Crystal record: CdIrO3 (Cmcm)

The starting structure is that of CaIrO3 (Cmcm), with Ca replaced by Cd.

VASP relaxed the cell in PBE, with PBE PAW potentials (O, Cd, Ir), a 520 eV cutoff, Gaussian smearing of 0.1 eV. That geometry also served for r2SCAN (VASP) and the hybrid HSE06 (VASP). A copy was also relaxed with the machine-learned potential MACE-MPA-0.

Computing times, on virtual CPUs of a shared server
Method | k-points | One run
PBE (VASP) | 10×10×4 | 4.3 min on 4 CPUs
r2SCAN (VASP) | 10×10×4 | 7.2 min on 8 CPUs
HSE06 (VASP) | 5×5×2 | 46 min on 16 CPUs
MACE-MPA-0 | n/a | under 1 s on 1 CPU
One run is the wall time to compute the 10-atom cell from scratch, at fixed geometry with those k-points, plus any analysis of its bands, orbitals and charges, which differs between methods.

The density of states is a broadened average over interpolated bands, and can be 20% or more from the value at the Fermi level itself. PBE often misses the gap of magnetic compounds like this one. The spins were started parallel, and another order may lie lower.

Property | Method and value
Formation energy (eV/atom) | PBE gives −0.771, MACE-MPA-0 gives −0.941
Spin moment per atom (μB) | PBE gives 0.14, r2SCAN gives 0.20, HSE06 gives 0.20
Volume per atom (Å³) | PBE gives 11.79, MACE-MPA-0 gives 11.73
Bulk modulus (GPa) | MACE-MPA-0 gives 142
Density of states within 0.4 eV of E_F (states/eV per atom) | PBE gives 0.53, r2SCAN gives 0.32

It has no band gap in PBE, and the states at the Fermi level are mainly Ir d and O p.

At 0 K, MACE-MPA-0 finds no imaginary vibration in a supercell of 80 atoms.

The crystal is orthorhombic (Cmcm). Its primitive cell in extended XYZ format, in Å:
10
Lattice="1.5953 -5.0774 0 1.5953 5.0774 0 0 0 7.2797" pbc="T T T"
O 1.595 3.817 3.333
O 1.595 -3.817 6.972
O 1.595 3.817 0.307
O 1.595 -3.817 3.947
O 1.595 -0.796 5.46
O 1.595 0.796 1.82
Cd 1.595 2.541 5.46
Cd 1.595 -2.541 1.82
Ir 1.595 0 3.64
Ir 1.595 0 0